Computed properties of RbKCa2Sb2 (P4mm)

This crystal was modelled from RbKCa2P2 (P4mm) by replacing P by Sb.

VASP relaxed the cell in r2SCAN, with PBE PAW potentials (K_sv, Ca_sv, Rb_sv, Sb), a 450 eV cutoff, Gaussian smearing of 0.02 eV. That geometry also served for G0W0@HSE06 (VASP).

Computing times, on virtual CPUs of a shared Intel Xeon server
Method | k-points | One run
r2SCAN (VASP) | 5×5×3 | not given
rSCAN (GPAW) | 5×5×3 | 7 min on 2 CPUs
TASK (GPAW) | 5×5×3 | 4.7 min on 2 CPUs
DD-RSH-CAM (VASP) | 3×3×2 | not given
HSE06 (VASP) | 3×3×2 | not given
G0W0@HSE06 (VASP) | 2×2×2 | not given
evGW0@PBEsol (VASP) | 2×2×2 | not given
One run is the wall time to compute the 6-atom cell from scratch, at fixed geometry with those k-points, plus any analysis of its bands, orbitals and charges, which differs between methods. One run of DD-RSH-CAM (VASP) leaves out the run for its permittivity. Semilocal runs correct the energies, forces and stresses of HSE06 (VASP) for a coarse k-mesh, and a single run's time leaves them out.

The G0W0@HSE06 k-mesh misses a band edge, which was reached by a step of 0.13 eV along the r2SCAN bands. Spin-orbit coupling is left out of the gap, though the crystal holds Sb. A mobility here is the drift mobility that phonons alone allow, with no impurities, defects or alloy disorder; a Hall mobility can be 0.6 to 2 times that. It is from the Boltzmann equation at the r2SCAN geometry, with bands fitted to a separate HSE06 run and spin–orbit coupling added. The phonons and couplings are PBEsol's, as the program for them takes no meta-GGA. The phonons are adjusted to match the speeds of sound and zone-centre vibrations of r2SCAN (VASP), and PBEsol's permittivity is lowered by a rule tuned to measured ones. In tests with r2SCAN the mobility was 0.7 to 1.2 times the highest measured one for the purest crystals (Si, Ge, GaAs and InP). Across 33 crystals this ratio was typically 1.3, as it was with PBEsol, and between 0.8 and 5 in four cases out of five. A change of under about 10% can be numerical. For electrons, two kinds of valley lie so close in energy that HSE06's usual error could change the mobility greatly.

Property | r2SCAN | G0W0@HSE06
Band gap (eV) | 1.92 | 2.59
Formation energy (eV/atom) | −0.987 | n/a
Volume per atom (Å³) | 40.32 | n/a
Electron mobility at 300 K (mean over directions), in cm²/(V s) | 81.3 | n/a

In r2SCAN the gap is indirect; the valence edge is mainly Sb p; the conduction edge is mainly Ca d. The self-consistent evGW0@PBEsol in the program VASP gives a band gap of 2.31 eV.

At 0 K, r2SCAN finds no imaginary vibration at the zone centre.

The crystal is tetragonal (P4mm). Its primitive cell in extended XYZ format, in Å:
6
Lattice="5.3695 0 0 0 5.3695 0 0 0 8.3909" pbc="T T T"
Sb 0 0 3.564
Sb 2.685 2.685 6.912
K 2.685 2.685 2.159
Ca 2.685 0 5.229
Ca 0 2.685 5.229
Rb 0 0 8.301